GaAl4P5 (I-4m2)

The starting structure is that of AlP (F-43m), with 1/5 of the Al replaced by Ga in one ordered arrangement.

The geometry is from PBE (VASP, 450 eV cutoff) under symmetry constraints. Single-point runs followed with the hybrid HSE06 (VASP). Values from the machine-learned potential MACE-MPA-0 follow a separate relaxation.

Computing times, on virtual CPUs of a shared server
Method | k-points | One run
PBE (VASP) | 6×6×6 | 80 s on 1 CPU
r2SCAN (VASP) | 6×6×6 | 6.1 min on 1 CPU
HSE06 (VASP) | 3×3×3 | 3.4 min on 2 CPUs
MACE-MPA-0 | n/a | under 1 s on 1 CPU
One run is the wall time to compute the 10-atom cell from scratch, at fixed geometry with those k-points, plus any analysis of its bands, orbitals and charges, which differs between methods.

The formation energy's elemental references include orthorhombic P.

data_GaAl4P5
_symmetry_space_group_name_H-M 'I-4m2'
_symmetry_Int_Tables_number 119
_cell_length_a 3.896
_cell_length_b 3.896
_cell_length_c 27.49
_cell_angle_alpha 90
_cell_angle_beta 90
_cell_angle_gamma 90
loop_
_atom_site_label
_atom_site_fract_x
_atom_site_fract_y
_atom_site_fract_z
Al1 0 0 0.3
Al2 0 0 0.1
P1 0 0.5 0.15
P2 0.5 0 0.0502
P3 0.5 0 0.25
Ga1 0 0 0.5

Band gap (eV): PBE gives 1.63, HSE06 gives 2.33
Formation energy (eV/atom): PBE gives −0.587, MACE-MPA-0 gives −0.592
Volume per atom (Å³): PBE gives 20.86, MACE-MPA-0 gives 20.74
Mean static permittivity: PBE gives 10.9
Bulk modulus (GPa): PBE gives 82, MACE-MPA-0 gives 93

In PBE the gap is indirect; the valence edge is mainly P p; the conduction edge is mainly Al p and P s.

At 0 K, PBE finds no imaginary vibration at the zone centre.